Relaxed structures: Au2Ag2Ga

A uniaxial stress strained Au2Ag2Ga along [110]. Positive strain is tensile. Indices refer to the conventional cell of the ordered crystal (P4/mbm). The atoms and the rest of the lattice relaxed, so that the only stress is the imposed one.

Au2Ag2Ga (P4/mbm), -1% uniaxial strain along [110], relaxed in r2SCAN (VASP):
{"group": "Cmmm", "cell": {"a": 9.449, "b": 9.51, "c": 4.135}, "sites": [["Ag", "4g", 0.154, 0.5, 0], ["Ag", "4i", 0, 0.1539, 0], ["Au", "4h", 0.1494, 0, 0.5], ["Au", "4j", 0, 0.3511, 0.5], ["Ga", "4f", 0.25, 0.25, 0.5]]}

Au2Ag2Ga (P4/mbm), -1% uniaxial strain along [110], relaxed in PBEsol (VASP):
{"group": "Cmmm", "cell": {"a": 9.401, "b": 9.523, "c": 3.996}, "sites": [["Ag", "4g", 0.1539, 0.5, 0], ["Ag", "4i", 0, 0.1542, 0], ["Au", "4h", 0.1481, 0, 0.5], ["Au", "4j", 0, 0.3525, 0.5], ["Ga", "4f", 0.25, 0.25, 0.5]]}

Au2Ag2Ga (P4/mbm), -2% uniaxial strain along [110], relaxed in r2SCAN (VASP):
{"group": "Cmmm", "cell": {"a": 9.353, "b": 9.523, "c": 4.163}, "sites": [["Ag", "4g", 0.1546, 0.5, 0], ["Ag", "4i", 0, 0.1544, 0], ["Au", "4h", 0.1497, 0, 0.5], ["Au", "4j", 0, 0.3518, 0.5], ["Ga", "4f", 0.25, 0.25, 0.5]]}

Au2Ag2Ga (P4/mbm), -2% uniaxial strain along [110], relaxed in PBEsol (VASP):
{"group": "Cmmm", "cell": {"a": 9.306, "b": 9.529, "c": 4.027}, "sites": [["Ag", "4g", 0.1544, 0.5, 0], ["Ag", "4i", 0, 0.1547, 0], ["Au", "4h", 0.1486, 0, 0.5], ["Au", "4j", 0, 0.353, 0.5], ["Ga", "4f", 0.25, 0.25, 0.5]]}

Au2Ag2Ga (P4/mbm), -3% uniaxial strain along [110], relaxed in r2SCAN (VASP) (doubtful: two programs disagree under PBEsol):
{"group": "Cmmm", "cell": {"a": 9.258, "b": 9.545, "c": 4.19}, "sites": [["Ag", "4g", 0.1552, 0.5, 0], ["Ag", "4i", 0, 0.1548, 0], ["Au", "4h", 0.1503, 0, 0.5], ["Au", "4j", 0, 0.3526, 0.5], ["Ga", "4f", 0.25, 0.25, 0.5]]}

Au2Ag2Ga (P4/mbm), -3% uniaxial strain along [110], relaxed in PBEsol (VASP) (doubtful: two programs disagree under PBEsol):
{"group": "Cmmm", "cell": {"a": 9.211, "b": 9.516, "c": 4.071}, "sites": [["Ag", "4g", 0.155, 0.5, 0], ["Ag", "4i", 0, 0.1552, 0], ["Au", "4h", 0.149, 0, 0.5], ["Au", "4j", 0, 0.3536, 0.5], ["Ga", "4f", 0.25, 0.25, 0.5]]}

Au2Ag2Ga (P4/mbm), -3% uniaxial strain along [110], other dimensions held, relaxed in r2SCAN (VASP):
{"group": "Cmmm", "cell": {"a": 9.258, "b": 9.544, "c": 4.083}, "sites": [["Ag", "4g", 0.1546, 0.5, 0], ["Ag", "4i", 0, 0.1548, 0], ["Au", "4h", 0.1498, 0, 0.5], ["Au", "4j", 0, 0.3523, 0.5], ["Ga", "4f", 0.25, 0.25, 0.5]]}

Au2Ag2Ga (P4/mbm), -3% uniaxial strain along [110], other dimensions held, relaxed in PBEsol (VASP):
{"group": "Cmmm", "cell": {"a": 9.211, "b": 9.496, "c": 3.977}, "sites": [["Ag", "4g", 0.1547, 0.5, 0], ["Ag", "4i", 0, 0.1554, 0], ["Au", "4h", 0.1485, 0, 0.5], ["Au", "4j", 0, 0.3533, 0.5], ["Ga", "4f", 0.25, 0.25, 0.5]]}
